Computed properties of SnGe2SiSeS7 (P1)

This crystal was built from SnGe2SiSe8 (P2; itself made from GeSe2 by substitution) by replacing 87.5% of the Se by S in an ordered pattern.

Our DFT code relaxed the cell in HSE06, with our DFT code's soft PAW datasets, plane waves to 420 eV, Gaussian smearing of 0.02 eV, and energies, forces and stresses corrected to twice the k-points along each axis by r2SCAN's change. A copy was also relaxed with r2SCAN (our DFT code).

Computing times, on virtual CPUs of a shared AMD EPYC server
Method | k-points | One run
HSE06 (our DFT code) | 3×2×3 | 2.1 min on 1 CPU
r2SCAN (our DFT code) | 4×3×4 | 97 s on 1 CPU
LAK (VASP) | 4×3×4 | not given
revPBE0 (our DFT code) | 3×2×3 | 2.5 min on 1 CPU
One run is the wall time to compute the 12-atom cell from scratch, at fixed geometry with those k-points, plus any analysis of its bands, orbitals and charges, which differs between methods. Semilocal runs correct the energies, forces and stresses of HSE06 (our DFT code) and revPBE0 (our DFT code) for a coarse k-mesh, and a single run's time leaves them out.

The formation energy's elemental references include the S8 molecule. The HSE06 k-mesh is coarse, which can put its gap about 0.05 eV off.

data_SnGe2SiSeS7
_symmetry_space_group_name_H-M 'P1'
_symmetry_Int_Tables_number 1
_cell_length_a 5.784
_cell_length_b 5.84
_cell_length_c 9.198
_cell_angle_alpha 90.67
_cell_angle_beta 90.06
_cell_angle_gamma 90.02
loop_
_atom_site_label
_atom_site_fract_x
_atom_site_fract_y
_atom_site_fract_z
Si1 0.9982 0.492 0.2439
Ge1 0.0004 0.0062 0.0017
Ge2 0.4978 0.003 0.7585
S1 0.2217 0.2719 0.3612
S2 0.2682 0.7686 0.6336
Se1 0.235 0.7387 0.1242
S3 0.2501 0.2249 0.8805
S4 0.7465 0.7867 0.8812
S5 0.7824 0.2611 0.1235
S6 0.7274 0.2323 0.6335
S7 0.7748 0.7165 0.3606
Sn1 0.4975 0.498 0.4976

At 0 K, PBEsol in our DFT code finds no imaginary vibration at the zone centre. Its HSE06 energy of mixing from SnGe2SiSe8 and SnGe2SiS8 in the P2 structure is +7 meV/atom.

Property | HSE06 | r2SCAN
Band gap (eV) | 3.38 | 2.60
Formation energy (eV/atom) | −0.449 | −0.491
Volume per atom (Å³) | 25.89 | 25.44
Bulk modulus (GPa) | 20 | 22

In HSE06 the gap is indirect. MS1 in the program VASP has no result, as its relaxation didn't settle in 14 steps.